Relaxed structures: Sc2InGaO6

Biaxial strain was applied to Sc2InGaO6 in the (0001) plane. Positive strain is tensile. The atoms and the rest of the lattice relaxed, so that the only stress is the imposed one.

Sc2InGaO6 (R3), +0.5% biaxial strain in the (0001) plane, relaxed in PBE (Quantum ESPRESSO):
{"group": "R3", "cell": {"a": 5.36, "c": 14.258}, "sites": [["Ga", "3a", 0, 0, 0.6459], ["In", "3a", 0, 0, 0.1397], ["O", "9b", 0.0129, 0.3188, 0.2529], ["O", "9b", 0.05, 0.678, 0.4148], ["Sc", "3a", 0, 0, 0.3538], ["Sc", "3a", 0, 0, 0.8573]]}

Sc2InGaO6 (R3), +1% biaxial strain in the (0001) plane, relaxed in PBE (Quantum ESPRESSO):
{"group": "R3", "cell": {"a": 5.386, "c": 14.195}, "sites": [["Ga", "3a", 0, 0, 0.3545], ["In", "3a", 0, 0, 0.8606], ["O", "9b", 0.0111, 0.7167, 0.2518], ["O", "9b", 0.0277, 0.3481, 0.4137], ["Sc", "3a", 0, 0, 0.1425], ["Sc", "3a", 0, 0, 0.6458]]}

Sc2InGaO6 (R3), +1.5% biaxial strain in the (0001) plane, relaxed in PBE (Quantum ESPRESSO):
{"group": "R3", "cell": {"a": 5.413, "c": 14.134}, "sites": [["Ga", "3a", 0, 0, 0.6452], ["In", "3a", 0, 0, 0.139], ["O", "9b", 0.0129, 0.3183, 0.253], ["O", "9b", 0.05, 0.6775, 0.4149], ["Sc", "3a", 0, 0, 0.3546], ["Sc", "3a", 0, 0, 0.8576]]}

Sc2InGaO6 (R3), +1.5% biaxial strain in the (0001) plane, other dimensions held, relaxed in PBE (Quantum ESPRESSO):
{"group": "R3", "cell": {"a": 5.413, "c": 14.322}, "sites": [["Ga", "3a", 0, 0, 0.6455], ["In", "3a", 0, 0, 0.1395], ["O", "9b", 0.0124, 0.3185, 0.2531], ["O", "9b", 0.0498, 0.6779, 0.4149], ["Sc", "3a", 0, 0, 0.3538], ["Sc", "3a", 0, 0, 0.8569]]}
